Crystal record: Y3ScAl2In2N8 (P2/m)

Y3ScAl2In2N8 was derived from Y3Sc3In2N8 (P2/m; itself made from ScN by substitution) by replacing 66.7% of the Sc by Al in an ordered pattern.

How was it computed?
Structure relaxed by PBEsol in the program VASP. Also run on that structure: the hybrid HSE06 (VASP). Relaxed separately: the machine-learned potential MACE-MPA-0.

Computing times, on virtual CPUs of a shared Intel Xeon server
Method | k-points | One run
PBEsol (VASP) | 4×7×2 | 3.4 min on 2 CPUs
HSE06 (VASP) | 3×4×1 | 7.5 min on 8 CPUs
MACE-MPA-0 | n/a | 1 s on 1 CPU
One run is the wall time to compute the 16-atom cell from scratch, at fixed geometry with those k-points, plus any analysis of its bands, orbitals and charges, which differs between methods.

A machine-learned potential finds that this structure, once disturbed, distorts and gains at least 13 meV per atom.

Where are the atoms?
The crystal is monoclinic (P2/m). Its primitive cell in fractional coordinates:
a, b, c = 5.505, 3.287, 10.803 Å; α, β, γ = 90°, 98.91°, 90°
N 0.3656 0 0.6367
N 0.1014 0.5 0.3682
N 0.8703 0 0.1244
N 0.61 0.5 0.8722
N 0.8986 0.5 0.6318
N 0.6344 0 0.3633
N 0.39 0.5 0.1278
N 0.1297 0 0.8756
Sc 0 0.5 0
Al 0.2525 0.5 0.7508
Al 0.7475 0.5 0.2492
Y 0.7557 0 0.7547
Y 0.5 0.5 0.5
Y 0.2443 0 0.2453
In 0 0 0.5
In 0.5 0 0

What does the calculation predict?
Property | PBEsol | HSE06 | MACE-MPA-0
Band gap (eV) | 1.36 | 2.58 | n/a
Formation energy (eV/atom) | −1.109 | n/a | −0.982
Volume per atom (Å³) | 12.07 | n/a | 12.30
Bulk modulus (GPa) | 189 | n/a | n/a

In PBEsol the gap is indirect; the valence edge is mainly N p; the conduction edge is mainly Y d and Sc d.

What is known of its stability?
At 0 K, MACE-MPA-0 finds it unstable, with imaginary vibration at the zone centre (down to 164i cm⁻¹).